Relaxed structures: Mn2Fe4Co

In Mn2Fe4Co, a fraction x of the Co atoms was replaced by Ni. Every composition used one cell of 14 atoms with 2 of these sites, and the atoms and the lattice relaxed.

Mn2Fe4Co (C2), spin-polarized, relaxed in r2SCAN:
{"group": "C2", "cell": {"a": 4.659, "b": 17.724, "c": 2.549, "beta": 123.16}, "sites": [["Co", "2a", 0, 0.4297, 0], ["Fe", "2a", 0, 0.1422, 0], ["Fe", "2a", 0, 0.5712, 0], ["Fe", "2a", 0, 0.7146, 0], ["Fe", "2a", 0, 0.857, 0], ["Mn", "2a", 0, 0.2871, 0], ["Mn", "2a", 0, 0.9982, 0]]}

Mn2Fe4Co (started in C2), spin-polarized, relaxed in PBEsol (doubtful):
{"group": "Imm2", "cell": {"a": 2.424, "b": 3.48, "c": 17.015}, "sites": [["Co", "2a", 0, 0, 0.4293], ["Fe", "2a", 0, 0, 0.1431], ["Fe", "2a", 0, 0, 0.5721], ["Fe", "2a", 0, 0, 0.7131], ["Fe", "2a", 0, 0, 0.8571], ["Mn", "2a", 0, 0, 0.0001], ["Mn", "2a", 0, 0, 0.2853]]}

Mn2Fe4Ni (Imm2), spin-polarized, relaxed in r2SCAN:
{"group": "Imm2", "cell": {"a": 2.663, "b": 3.57, "c": 18.454}, "sites": [["Fe", "2a", 0, 0, 0.142], ["Fe", "2a", 0, 0, 0.2858], ["Fe", "2a", 0, 0, 0.4254], ["Fe", "2a", 0, 0, 0.8579], ["Mn", "2a", 0, 0, 0.0027], ["Mn", "2a", 0, 0, 0.714], ["Ni", "2a", 0, 0, 0.5723]]}

Mn2Fe4Ni (Imm2), spin-polarized, relaxed in PBEsol (doubtful):
{"group": "Imm2", "cell": {"a": 2.429, "b": 3.491, "c": 17.133}, "sites": [["Fe", "2a", 0, 0, 0.1434], ["Fe", "2a", 0, 0, 0.5723], ["Fe", "2a", 0, 0, 0.7137], ["Fe", "2a", 0, 0, 0.8562], ["Mn", "2a", 0, 0, 0.0013], ["Mn", "2a", 0, 0, 0.2848], ["Ni", "2a", 0, 0, 0.4283]]}
